Relaxed structures: Hf2Zr3N5

Biaxial strain was applied to Hf2Zr3N5 in the (010) plane. Positive strain is tensile. Indices refer to the conventional cell of the ordered crystal (C2/m). On the cubic axes of the simpler crystal in which Zr and Hf aren't told apart, (010) is of the type {110}. The atoms and the rest of the lattice relaxed, so that the only stress is the imposed one.

Hf2Zr3N5 (C2/m), -2.4% biaxial strain in the (010) plane, relaxed in PBEsol (VASP):
{"group": "C2/m", "cell": {"a": 10.364, "b": 3.261, "c": 7.663, "beta": 119.51}, "sites": [["Hf", "4i", 0.0987, 0, 0.8995], ["N", "2b", 0, 0.5, 0], ["N", "4i", 0.0972, 0, 0.3949], ["N", "4i", 0.1996, 0.5, 0.8073], ["Zr", "2d", 0, 0.5, 0.5], ["Zr", "4i", 0.2025, 0.5, 0.3028]]}

Hf2Zr3N5 (C2/m), -1.2% biaxial strain in the (010) plane, relaxed in PBEsol (VASP):
{"group": "C2/m", "cell": {"a": 10.492, "b": 3.231, "c": 7.757, "beta": 119.51}, "sites": [["Hf", "4i", 0.0986, 0, 0.8993], ["N", "2b", 0, 0.5, 0], ["N", "4i", 0.097, 0, 0.3946], ["N", "4i", 0.1996, 0.5, 0.8076], ["Zr", "2d", 0, 0.5, 0.5], ["Zr", "4i", 0.2028, 0.5, 0.3031]]}

Hf2Zr3N5 (C2/m), +1.2% biaxial strain in the (010) plane, relaxed in PBEsol (VASP):
{"group": "C2/m", "cell": {"a": 10.747, "b": 3.174, "c": 7.945, "beta": 119.51}, "sites": [["Hf", "4i", 0.0983, 0, 0.8989], ["N", "2b", 0, 0.5, 0], ["N", "4i", 0.0964, 0, 0.3938], ["N", "4i", 0.1997, 0.5, 0.8084], ["Zr", "2d", 0, 0.5, 0.5], ["Zr", "4i", 0.2034, 0.5, 0.3036]]}

Hf2Zr3N5 (C2/m), +2.4% biaxial strain in the (010) plane, relaxed in PBEsol (VASP):
{"group": "C2/m", "cell": {"a": 10.874, "b": 3.148, "c": 8.04, "beta": 119.51}, "sites": [["Hf", "4i", 0.0981, 0, 0.8985], ["N", "2b", 0, 0.5, 0], ["N", "4i", 0.0961, 0, 0.3933], ["N", "4i", 0.1997, 0.5, 0.8088], ["Zr", "2d", 0, 0.5, 0.5], ["Zr", "4i", 0.2038, 0.5, 0.304]]}

Hf2Zr3N5 (C2/m), +2.4% biaxial strain in the (010) plane, other dimensions held, relaxed in PBEsol (VASP):
{"group": "C2/m", "cell": {"a": 10.874, "b": 3.202, "c": 8.04, "beta": 119.51}, "sites": [["Hf", "4i", 0.0982, 0, 0.8984], ["N", "2b", 0, 0.5, 0], ["N", "4i", 0.096, 0, 0.3933], ["N", "4i", 0.1997, 0.5, 0.809], ["Zr", "2d", 0, 0.5, 0.5], ["Zr", "4i", 0.2036, 0.5, 0.3041]]}
